Computed properties of Ta2Nb3CN4 (P-6m2)

The starting structure is that of NbN (P-6m2), with 2/5 of the Nb replaced by Ta and 1/5 of the N replaced by C in one ordered arrangement.

We optimised the atoms and lattice with plane-wave PBEsol, keeping the symmetry. For comparison we relaxed it with the machine-learned potential PET-OMat-S.

Computing times, on virtual CPUs of a shared AMD EPYC server
Method | k-points | One run
PBEsol | 12×12×2 | 32 s on 1 CPU
r2SCAN | 12×12×2 | 50 s on 1 CPU
HSE06 | 11×11×2 | 41 s on 4 CPUs
PET-OMat-S | n/a | under 1 s on 1 CPU
One run is the wall time to compute the 10-atom cell from scratch, at fixed geometry with those k-points, plus any analysis of its bands, orbitals and charges, which differs between methods.

The formation energy's elemental references include diamond-cubic C. The resistivity is only the part that phonons cause in a perfect, ordered crystal, by the Boltzmann equation with harmonic phonons and no thermal expansion. In tests, half of 74 compounds measured 1.1 to 2 times r2SCAN's value, or 1.2 to 2.1 times PBEsol's, in part from their defects. A quarter measured more, carbides often several times as much, and a few about a third less than was computed. Spin-orbit coupling is left out, and can matter with Ta: in tests with Ta, W, Re, Ir and Pt, leaving it out put the resistivity 4 to 36% low. The mean over directions is the inverse of the mean conductivity, and is near a polycrystal's value.

Method | Formation energy (eV/atom) | Volume per atom (Å³) | Resistivity from phonons at 300 K (mean over directions), in μΩ cm | Bulk modulus (GPa)
PBEsol | −1.139 | 10.76 | 23 | 335
PET-OMat-S | −1.008 | 11.16 | n/a | 313

It has no band gap in PBEsol, and the states at the Fermi level are mainly Ta d and Nb d. It has none in HSE06 either.

At 0 K, PBEsol finds no imaginary vibration in a supercell of 500 atoms.

The crystal is hexagonal (P-6m2). Its primitive cell in extended XYZ format, in Å:
10
Lattice="2.9501 0 0 -1.4751 2.5549 0 0 0 14.2765" pbc="T T T"
C 0 0 0
N 0 0 11.393
N 0 0 2.884
N 0 0 5.717
N 0 0 8.559
Nb 0 1.703 4.287
Nb 0 1.703 7.138
Nb 0 1.703 9.989
Ta 0 1.703 12.859
Ta 0 1.703 1.417